Trigonal BeCaSSe from first principles

BeCaSSe was modelled from BeCdSSe (P3m1; itself made from CdZnSSe by substitution) by replacing Cd by Ca.

Structure relaxed by PBEsol in the program VASP. Also run on that structure: the hybrid HSE06@PBE (GPAW). Relaxed separately: the machine-learned potential MACE-MPA-0 and r2SCAN (GPAW).

Computing times, on virtual CPUs of a shared Intel Xeon server
Method | k-points | One run
PBEsol (VASP) | 12×12×6 | not given
r2SCAN (GPAW) | 12×12×6 | 2.2 min on 4 CPUs
HSE06@PBE (GPAW) | 7×7×4 | 4.1 min on 2 CPUs
MACE-MPA-0 | n/a | under 1 s on 1 CPU
One run is the wall time to compute the 4-atom cell from scratch, at fixed geometry with those k-points, plus any analysis of its bands, orbitals and charges, which differs between methods.

A machine-learned potential finds that this structure, once disturbed, distorts and gains at least 178 meV per atom. The formation energy's elemental references include the S8 molecule.

The crystal is trigonal, P3m1 (No. 156), with a = 3.848 Å, c = 7.031 Å. Its sites are Be 1b (1/3, 2/3, 0.000); S 1a (0, 0, 0.914); Se 1b (1/3, 2/3, 0.312); Ca 1a (0, 0, 0.526). Ca has 1 S at 2.73 and 3 Se at 2.68 Å; Be has 3 S at 2.30 and 1 Se at 2.20 Å.

Band gap (eV): PBEsol gives 1.62, HSE06@PBE gives 2.54, r2SCAN gives 2.19
Formation energy (eV/atom): PBEsol gives −1.051, MACE-MPA-0 gives −1.060
Volume per atom (Å³): PBEsol gives 22.54, MACE-MPA-0 gives 23.96, r2SCAN gives 23.37
Harmonic-mean electron mass (m_e): PBEsol gives 0.286, r2SCAN gives 0.309
Harmonic-mean hole mass (m_e): PBEsol gives 1.11, r2SCAN gives 1.21
Highest TO phonon at Γ (cm⁻¹): PBEsol gives 512, MACE-MPA-0 gives 494

In PBEsol the gap is indirect; the valence edge is mainly Se p.

At 0 K, PBEsol finds no imaginary vibration at the zone centre, though MACE-MPA-0 finds almost no stiffness against one strain.